Relaxed structures: CoNi2TeO6

One point defect at a time was put into CoNi2TeO6: Te-on-Ni antisite (site 1 of 2); Ni-on-Te antisite; Ni interstitial. The perfect cell has 40 atoms. Its lattice was held, and the atoms relaxed.

A neutral Te-on-Ni antisite (site 1 of 2) in CoNi2TeO6 (R3), 40-atom cell, spin-polarized, relaxed in PBE (VASP):
{"group": "R3", "cell": {"a": 10.329, "c": 13.971}, "sites": [["Co", "3a", 0, 0, 0.5149], ["Co", "9b", 0.1654, 0.8267, 0.8372], ["Ni", "3a", 0, 0, 0.2161], ["Ni", "9b", 0.0085, 0.5013, 0.2162], ["Ni", "9b", 0.1658, 0.336, 0.3509], ["O", "9b", 0.0032, 0.651, 0.1132], ["O", "9b", 0.0045, 0.1504, 0.1074], ["O", "9b", 0.0143, 0.8086, 0.948], ["O", "9b", 0.0184, 0.1761, 0.449], ["O", "9b", 0.0202, 0.3389, 0.9472], ["O", "9b", 0.151, 0.1473, 0.6181], ["O", "9b", 0.1648, 0.4877, 0.4497], ["O", "9b", 0.1669, 0.6735, 0.9475], ["Te", "3a", 0, 0, 0.0004], ["Te", "3a", 0, 0, 0.7133], ["Te", "9b", 0.1743, 0.8219, 0.0428]]}

A neutral Ni-on-Te antisite in CoNi2TeO6 (R3), 40-atom cell, spin-polarized, relaxed in PBE (VASP) (doubtful):
{"group": "R3", "cell": {"a": 10.329, "c": 13.971}, "sites": [["Co", "3a", 0, 0, 0.5241], ["Co", "9b", 0.0199, 0.4996, 0.5019], ["Ni", "3a", 0, 0, 0.0176], ["Ni", "3a", 0, 0, 0.2192], ["Ni", "3a", 0, 0, 0.7077], ["Ni", "9b", 0.0019, 0.4998, 0.2184], ["Ni", "9b", 0.172, 0.8273, 0.3485], ["O", "9b", 0.0051, 0.8583, 0.6103], ["O", "9b", 0.0065, 0.1747, 0.4494], ["O", "9b", 0.0069, 0.1604, 0.1114], ["O", "9b", 0.0126, 0.6778, 0.444], ["O", "9b", 0.018, 0.8349, 0.9491], ["O", "9b", 0.0192, 0.337, 0.9505], ["O", "9b", 0.1616, 0.6788, 0.9505], ["O", "9b", 0.1727, 0.4916, 0.442], ["Te", "9b", 0.1662, 0.8285, 0.0434]]}

A neutral Ni interstitial in CoNi2TeO6 (R3), 40-atom cell, spin-polarized, relaxed in PBE (VASP) (doubtful):
{"group": "R3", "cell": {"a": 10.329, "c": 13.971}, "sites": [["Co", "3a", 0, 0, 0.4871], ["Co", "9b", 0.1662, 0.8276, 0.8379], ["Ni", "3a", 0, 0, 0.0388], ["Ni", "3a", 0, 0, 0.2285], ["Ni", "3a", 0, 0, 0.8677], ["Ni", "9b", 0.0015, 0.4981, 0.213], ["Ni", "9b", 0.1669, 0.831, 0.3494], ["O", "9b", 0.0081, 0.838, 0.9531], ["O", "9b", 0.0105, 0.1604, 0.1216], ["O", "9b", 0.0126, 0.6768, 0.4417], ["O", "9b", 0.0126, 0.3335, 0.9528], ["O", "9b", 0.0148, 0.1846, 0.4411], ["O", "9b", 0.1619, 0.1543, 0.6008], ["O", "9b", 0.1629, 0.6842, 0.9488], ["O", "9b", 0.1648, 0.4884, 0.4596], ["Te", "3a", 0, 0, 0.6823], ["Te", "9b", 0.0026, 0.4994, 0.7092]]}
